Relaxed structures: Cu2CdSiS4

In Cu2CdSiS4, one Cd atom in 4 was replaced by Zr or Ta. All runs used one cell of 32 atoms, in which the atoms and the lattice relaxed.

Zr substituting for Cd in Cu2CdSiS4 (Pmn21), 1 in 4, relaxed in HSE06:
32
Lattice="0 6.4873 6.188 0 -6.5426 6.2457 7.6945 -0.0277 6.2168" pbc="T T T"
Cd 0 -2.267 3.086
Cu 1.938 1.133 3.103
S 2.089 -1.072 3.943
S 0 1.945 4.062
Cu 5.836 -1.186 6.163
Si 0 1.968 6.222
Cd 3.85 2.214 6.237
Si 0 -4.447 6.314
Cu 1.86 -1.225 6.28
S 0 4.076 6.699
S 1.716 -5.503 7.037
S 0 -2.413 7.046
S 1.733 1 7.028
S 5.978 1.012 7.008
S 3.886 -1.954 7.221
Cu 1.922 1.141 9.329
Cu 5.756 1.105 9.32
Si 3.787 4.397 9.323
Si 3.907 -2.118 9.351
Zr 0 -2.226 9.616
S 3.852 -4.178 9.937
S 3.843 2.337 9.908
S 2.184 -1.058 10.116
S 5.511 5.457 10.087
S 5.606 -1.099 10.159
S 0 1.917 10.351
Cu 1.858 -1.213 12.38
Cu 5.835 -1.252 12.497
Cd 3.844 2.186 12.454
S 5.962 0.972 13.245
S 3.808 -1.982 13.437
Cu 5.772 1.113 15.546

Zr substituting for Cd in Cu2CdSiS4 (Pmn21), 1 in 4, relaxed in PBEsol:
32
Lattice="0 6.3556 6.0589 0 -6.4574 6.165 7.6084 -0.0509 6.1119" pbc="T T T"
Cd 0 -2.222 2.908
Cu 1.926 1.08 3.058
S 2.02 -1.048 3.922
S 0 1.866 3.92
Cu 5.775 -1.188 6.011
Si 0 1.816 6.096
Cd 3.816 2.125 6.119
Cu 1.814 -1.271 6.196
Si 0 -4.363 6.267
S 0 3.996 6.378
S 1.758 0.897 6.944
S 5.899 0.929 6.915
S 1.709 -5.477 6.968
S 3.859 -1.924 7.039
S 0 -2.339 7.091
Si 3.717 4.296 9.124
Si 3.891 -2.111 9.177
Cu 5.683 1.029 9.17
Cu 1.895 1.129 9.179
Zr 0 -2.17 9.722
S 3.814 2.226 9.714
S 3.795 -4.181 9.767
S 2.201 -0.993 9.947
S 5.407 5.413 9.894
S 5.589 -1.099 10.034
S 0 1.873 10.152
Cu 1.834 -1.239 12.123
Cd 3.792 2.074 12.231
Cu 5.794 -1.322 12.308
S 5.85 0.846 13.056
S 3.749 -1.974 13.151
Cu 5.713 1.078 15.29

Zr substituting for Cd in Cu2CdSiS4 (Pmn21), 1 in 4, relaxed in r2SCAN:
32
Lattice="0 6.4087 6.1463 0 -6.4827 6.2239 7.6751 -0.037 6.1851" pbc="T T T"
Cd 0 -2.241 3.043
Cu 1.933 1.111 3.093
S 2.073 -1.05 3.95
S 0 1.901 4.01
Cu 5.822 -1.188 6.119
Si 0 1.913 6.183
Cd 3.847 2.162 6.193
Si 0 -4.406 6.297
Cu 1.853 -1.229 6.251
S 0 4.046 6.613
S 1.71 -5.475 7.032
S 0 -2.36 7.034
S 1.738 0.96 7.012
S 5.965 0.971 6.993
S 3.88 -1.922 7.164
Si 3.905 -2.103 9.299
Cu 1.915 1.118 9.28
Cu 5.742 1.074 9.278
Si 3.77 4.343 9.26
Zr 0 -2.193 9.615
S 3.835 2.271 9.834
S 3.84 -4.175 9.872
S 5.487 5.413 10.043
S 5.602 -1.087 10.135
S 2.188 -1.032 10.082
S 0 1.864 10.284
Cu 1.853 -1.225 12.304
Cu 5.822 -1.266 12.436
Cd 3.828 2.125 12.378
S 5.937 0.923 13.198
S 3.795 -1.959 13.349
Cu 5.76 1.081 15.465

Zr substituting for Cd in Cu2CdSiS4 (Pmn21), 1 in 4, relaxed in r2SCAN+rVV10:
32
Lattice="0 6.3689 6.1093 0 -6.456 6.2005 7.6514 -0.0435 6.1549" pbc="T T T"
Cd 0 -2.226 2.992
Cu 1.933 1.097 3.078
S 2.055 -1.052 3.936
S 0 1.871 3.979
Cu 5.802 -1.192 6.081
Si 0 1.874 6.143
Cu 1.837 -1.246 6.222
Cd 3.838 2.135 6.16
Si 0 -4.38 6.283
S 0 4.015 6.532
S 1.706 -5.46 7.006
S 1.74 0.94 6.98
S 5.945 0.953 6.961
S 0 -2.348 7.05
S 3.869 -1.917 7.121
Si 3.899 -2.099 9.25
Cu 1.905 1.12 9.234
Cu 5.718 1.053 9.233
Si 3.752 4.314 9.204
Zr 0 -2.178 9.643
S 3.824 -4.165 9.827
S 3.827 2.248 9.782
S 2.2 -1.017 10.033
S 5.451 5.396 9.987
S 5.596 -1.095 10.091
S 0 1.859 10.235
Cu 1.849 -1.235 12.236
Cd 3.814 2.092 12.315
Cu 5.814 -1.29 12.377
S 5.912 0.896 13.135
S 3.782 -1.96 13.275
Cu 5.746 1.077 15.389

Ta substituting for Cd in Cu2CdSiS4 (Pmn21), 1 in 4, spin-polarized, relaxed in HSE06:
32
Lattice="0 6.4921 6.2219 0 -6.5298 6.2605 7.6169 -0.0189 6.2412" pbc="T T T"
Cu 1.913 1.151 3.115
Cd 0 -2.235 3.157
S 2.113 -1.034 3.963
S 0 2.008 4.091
Cu 5.766 -1.167 6.189
Si 0 -4.444 6.331
Cu 1.84 -1.204 6.282
Si 0 2.026 6.284
Cd 3.814 2.242 6.251
S 0 4.099 6.829
S 0 -2.412 7.043
S 5.91 1.012 7.045
S 1.707 -5.499 7.064
S 1.712 1.015 7.054
S 3.832 -1.939 7.255
Si 3.821 -2.102 9.386
Cu 1.893 1.106 9.368
Cu 5.704 1.132 9.356
Si 3.796 4.409 9.366
Ta 0 -2.302 9.517
S 3.788 2.347 9.949
S 3.829 -4.164 9.968
S 2.029 -1.111 10.135
S 5.588 5.4 10.116
S 5.504 -1.053 10.205
S 0 1.948 10.412
Cu 1.851 -1.186 12.43
Cu 5.776 -1.223 12.523
Cd 3.803 2.223 12.492
S 5.904 0.996 13.295
S 3.785 -1.958 13.496
Cu 5.724 1.087 15.609

Ta substituting for Cd in Cu2CdSiS4 (Pmn21), 1 in 4, spin-polarized, relaxed in PBEsol:
32
Lattice="0 6.3562 6.1435 0 -6.4035 6.1923 7.5356 -0.0236 6.1679" pbc="T T T"
Cd 0 -2.186 3.11
Cu 1.89 1.137 3.077
S 2.06 -0.977 3.955
S 0 1.949 3.995
Cu 5.704 -1.158 6.109
Cu 1.811 -1.193 6.206
Si 0 1.96 6.215
Cd 3.774 2.18 6.158
Si 0 -4.355 6.266
S 0 4.056 6.728
S 1.706 -5.427 7.012
S 0 -2.31 7
S 1.72 0.953 7.005
S 5.83 0.953 6.988
S 3.79 -1.877 7.125
Cu 5.645 1.113 9.245
Si 3.744 4.323 9.243
Si 3.791 -2.057 9.268
Cu 1.872 1.073 9.259
Ta 0 -2.243 9.43
S 3.793 -4.143 9.834
S 3.743 2.237 9.81
S 1.979 -1.069 10.041
S 5.556 5.311 10.017
S 5.475 -1 10.123
S 0 1.869 10.257
Cu 1.832 -1.182 12.276
Cd 3.761 2.156 12.326
Cu 5.725 -1.216 12.374
S 5.816 0.929 13.173
S 3.746 -1.9 13.293
Cu 5.664 1.049 15.426

Ta substituting for Cd in Cu2CdSiS4 (Pmn21), 1 in 4, spin-polarized, relaxed in r2SCAN:
32
Lattice="0 6.4184 6.1951 0 -6.4577 6.2357 7.59 -0.0197 6.2154" pbc="T T T"
Cd 0 -2.197 3.143
Cu 1.899 1.143 3.105
S 2.101 -1 3.972
S 0 1.973 4.053
Cu 5.74 -1.157 6.16
Cd 3.798 2.204 6.213
Si 0 -4.398 6.303
Cu 1.837 -1.19 6.251
Si 0 1.998 6.263
S 0 4.083 6.793
S 0 -2.351 6.998
S 1.711 0.986 7.049
S 5.886 0.984 7.036
S 1.704 -5.454 7.056
S 3.818 -1.897 7.21
Si 3.81 -2.074 9.347
Cu 1.886 1.08 9.331
Cu 5.691 1.123 9.321
Si 3.78 4.364 9.326
Ta 0 -2.27 9.461
S 3.818 -4.152 9.909
S 3.772 2.286 9.889
S 2.004 -1.091 10.112
S 5.586 5.347 10.092
S 5.489 -1.02 10.187
S 0 1.901 10.353
Cu 1.85 -1.177 12.375
Cd 3.792 2.184 12.428
Cu 5.753 -1.209 12.466
S 5.879 0.966 13.265
S 3.772 -1.917 13.426
Cu 5.704 1.061 15.547

Ta substituting for Cd in Cu2CdSiS4 (Pmn21), 1 in 4, spin-polarized, relaxed in r2SCAN+rVV10:
32
Lattice="0 6.3819 6.1711 0 -6.4266 6.2173 7.5628 -0.0223 6.1942" pbc="T T T"
Cd 0 -2.183 3.129
Cu 1.893 1.14 3.092
S 2.089 -0.991 3.962
S 0 1.951 4.039
Cu 5.719 -1.159 6.137
Cu 1.826 -1.193 6.226
Si 0 1.979 6.242
Cd 3.786 2.186 6.188
Si 0 -4.376 6.285
S 0 4.062 6.766
S 1.7 -5.433 7.037
S 0 -2.336 6.984
S 1.709 0.972 7.028
S 5.863 0.971 7.014
S 3.804 -1.886 7.182
Si 3.798 -2.064 9.314
Cu 1.879 1.075 9.298
Cu 5.669 1.117 9.286
Si 3.765 4.34 9.291
Ta 0 -2.261 9.441
S 3.804 -4.138 9.877
S 3.758 2.266 9.854
S 2 -1.082 10.081
S 5.563 5.322 10.058
S 5.473 -1.014 10.156
S 0 1.886 10.315
Cu 1.844 -1.181 12.331
Cu 5.736 -1.215 12.42
Cd 3.777 2.164 12.382
S 5.854 0.95 13.222
S 3.759 -1.909 13.376
Cu 5.683 1.053 15.492
